Computed properties of C6H4F4Br2P2 (P-1)

C6H4F4Br2P2 was modelled from C6H4F4I2N2 (P-1) by replacing I by Br, then replacing N by P.

We optimised the atoms and lattice with plane-wave HSE06+D3 in VASP, keeping the symmetry. For comparison we relaxed it with r2SCAN+D3(BJ) (our DFT code) and the machine-learned potential PET-MAD-S 1.6+D3(BJ).

Computing times, on virtual CPUs of a shared AMD EPYC server
Method | k-points | One run
HSE06+D3 (VASP) | 3×3×2 | not given
r2SCAN+D3(BJ) (our DFT code) | 4×4×3 | 73 s on 1 CPU
r2SCAN+D3(BJ)-ATM (our DFT code) | 4×4×3 | 30 s on 1 CPU
TASK (VASP) | 4×4×3 | not given
RS-DDH (VASP) | 2×2×2 | not given
PET-MAD-S 1.6+D3(BJ) | n/a | under 1 s on 1 CPU
One run is the wall time to compute the 18-atom cell from scratch, at fixed geometry with those k-points, plus any analysis of its bands, orbitals and charges, which differs between methods. One run of RS-DDH (VASP) leaves out the run for its permittivity. Semilocal runs correct the energies, forces and stresses of HSE06+D3 (VASP) for a coarse k-mesh, and a single run's time leaves them out.

The formation energy's elemental references include the Br2 molecule, diamond-cubic C and orthorhombic P. HSE06+D3 (VASP): In tests on layered crystals, this functional mostly had a layer's own lattice within 1%, but put the layers 2 to 3% too far apart. The HSE06+D3 k-mesh is coarse, which can put its gap about 0.05 eV off.

Band gap (eV): HSE06+D3 gives 3.68, r2SCAN+D3(BJ) gives 2.94
Formation energy (eV/atom): r2SCAN+D3(BJ) gives −0.456, PET-MAD-S 1.6+D3(BJ) gives −0.446
Volume per atom (Å³): HSE06+D3 gives 16.32, r2SCAN+D3(BJ) gives 15.55, PET-MAD-S 1.6+D3(BJ) gives 15.85
Bulk modulus (GPa): PET-MAD-S 1.6+D3(BJ) gives 7

In HSE06+D3 the gap is indirect. The hybrid RS-DDH in the program VASP disagrees on the band gap, giving 5.03 eV. Local-orbital LDA in the program CP2K disagrees on the volume per atom, giving 14.05 Å³.

At 0 K, rVV10 in our DFT code finds no imaginary vibration at the zone centre.

The crystal is triclinic, P-1 (No. 2), with a = 6.047 Å, b = 6.576 Å, c = 8.497 Å, α = 110.9°, β = 109.4°, γ = 91.3°. Its sites are H 2i (0.666, 0.141, 0.511), 2i (0.796, 0.315, 0.351); C 2i (0.028, 0.891, 0.011), 2i (0.596, 0.290, 0.506), 2i (0.672, 0.392, 0.413); P 2i (0.402, 0.370, 0.619); F 2i (0.261, 0.910, 0.100), 2i (0.031, 0.272, 0.153); Br 2i (0.146, 0.185, 0.858).